Relaxed structures: Cu6GaPb

A uniaxial stress strained Cu6GaPb along [100]. Positive strain is tensile. Indices refer to the conventional cell of the ordered crystal (Pmm2). The atoms and the rest of the lattice relaxed, so that the only stress is the imposed one.

Cu6GaPb (Pmm2), relaxed in optB88-vdW (VASP):
{"group": "Pmm2", "cell": {"a": 4.194, "b": 5.821, "c": 4.722}, "sites": [["Cu", "1b", 0, 0.5, 0.3289], ["Cu", "1c", 0.5, 0, 0.7455], ["Cu", "2g", 0, 0.2801, 0.8294], ["Cu", "2h", 0.5, 0.2868, 0.1442], ["Ga", "1d", 0.5, 0.5, 0.6469], ["Pb", "1a", 0, 0, 0.3315]]}

Cu6GaPb (Pmm2), -1% uniaxial strain along [100], relaxed in PBEsol (GPAW):
{"group": "Pmm2", "cell": {"a": 4.17, "b": 5.634, "c": 4.621}, "sites": [["Cu", "1b", 0, 0.5, 0.3289], ["Cu", "1c", 0.5, 0, 0.7265], ["Cu", "2g", 0, 0.275, 0.8302], ["Cu", "2h", 0.5, 0.2799, 0.1506], ["Ga", "1d", 0.5, 0.5, 0.6537], ["Pb", "1a", 0, 0, 0.3293]]}

Cu6GaPb (Pmm2), -1% uniaxial strain along [100], relaxed in optB88-vdW (VASP):
{"group": "Pmm2", "cell": {"a": 4.152, "b": 5.848, "c": 4.744}, "sites": [["Cu", "1b", 0, 0.5, 0.3288], ["Cu", "1c", 0.5, 0, 0.7497], ["Cu", "2g", 0, 0.2804, 0.8284], ["Cu", "2h", 0.5, 0.288, 0.1434], ["Ga", "1d", 0.5, 0.5, 0.6459], ["Pb", "1a", 0, 0, 0.3318]]}

Cu6GaPb (Pmm2), -2% uniaxial strain along [100], relaxed in PBEsol (GPAW):
{"group": "Pmm2", "cell": {"a": 4.128, "b": 5.663, "c": 4.641}, "sites": [["Cu", "1b", 0, 0.5, 0.3289], ["Cu", "1c", 0.5, 0, 0.7304], ["Cu", "2g", 0, 0.2754, 0.8297], ["Cu", "2h", 0.5, 0.2813, 0.1496], ["Ga", "1d", 0.5, 0.5, 0.6526], ["Pb", "1a", 0, 0, 0.3296]]}

Cu6GaPb (Pmm2), -2% uniaxial strain along [100], relaxed in optB88-vdW (VASP):
{"group": "Pmm2", "cell": {"a": 4.11, "b": 5.88, "c": 4.762}, "sites": [["Cu", "1b", 0, 0.5, 0.3286], ["Cu", "1c", 0.5, 0, 0.754], ["Cu", "2g", 0, 0.2807, 0.8274], ["Cu", "2h", 0.5, 0.2891, 0.1427], ["Ga", "1d", 0.5, 0.5, 0.6452], ["Pb", "1a", 0, 0, 0.3322]]}

Cu6GaPb (Pmm2), -3% uniaxial strain along [100], relaxed in PBEsol (GPAW):
{"group": "Pmm2", "cell": {"a": 4.086, "b": 5.686, "c": 4.667}, "sites": [["Cu", "1b", 0, 0.5, 0.3289], ["Cu", "1c", 0.5, 0, 0.7345], ["Cu", "2g", 0, 0.2756, 0.8291], ["Cu", "2h", 0.5, 0.2825, 0.1484], ["Ga", "1d", 0.5, 0.5, 0.6514], ["Pb", "1a", 0, 0, 0.3302]]}

Cu6GaPb (Pmm2), -3% uniaxial strain along [100], relaxed in optB88-vdW (VASP):
{"group": "Pmm2", "cell": {"a": 4.068, "b": 5.92, "c": 4.775}, "sites": [["Cu", "1b", 0, 0.5, 0.3282], ["Cu", "1c", 0.5, 0, 0.7585], ["Cu", "2g", 0, 0.2809, 0.826], ["Cu", "2h", 0.5, 0.2904, 0.1421], ["Ga", "1d", 0.5, 0.5, 0.6446], ["Pb", "1a", 0, 0, 0.3325]]}

Cu6GaPb (Pmm2), -3% uniaxial strain along [100], other dimensions held, relaxed in PBEsol (GPAW):
{"group": "Pmm2", "cell": {"a": 4.086, "b": 5.594, "c": 4.611}, "sites": [["Cu", "1b", 0, 0.5, 0.329], ["Cu", "1c", 0.5, 0, 0.7268], ["Cu", "2g", 0, 0.2737, 0.8296], ["Cu", "2h", 0.5, 0.2795, 0.1508], ["Ga", "1d", 0.5, 0.5, 0.6535], ["Pb", "1a", 0, 0, 0.3299]]}

Cu6GaPb (Pmm2), -3% uniaxial strain along [100], other dimensions held, relaxed in optB88-vdW (VASP):
{"group": "Pmm2", "cell": {"a": 4.068, "b": 5.822, "c": 4.723}, "sites": [["Cu", "1b", 0, 0.5, 0.3287], ["Cu", "1c", 0.5, 0, 0.7494], ["Cu", "2g", 0, 0.2792, 0.8269], ["Cu", "2h", 0.5, 0.2873, 0.1447], ["Ga", "1d", 0.5, 0.5, 0.6469], ["Pb", "1a", 0, 0, 0.3317]]}
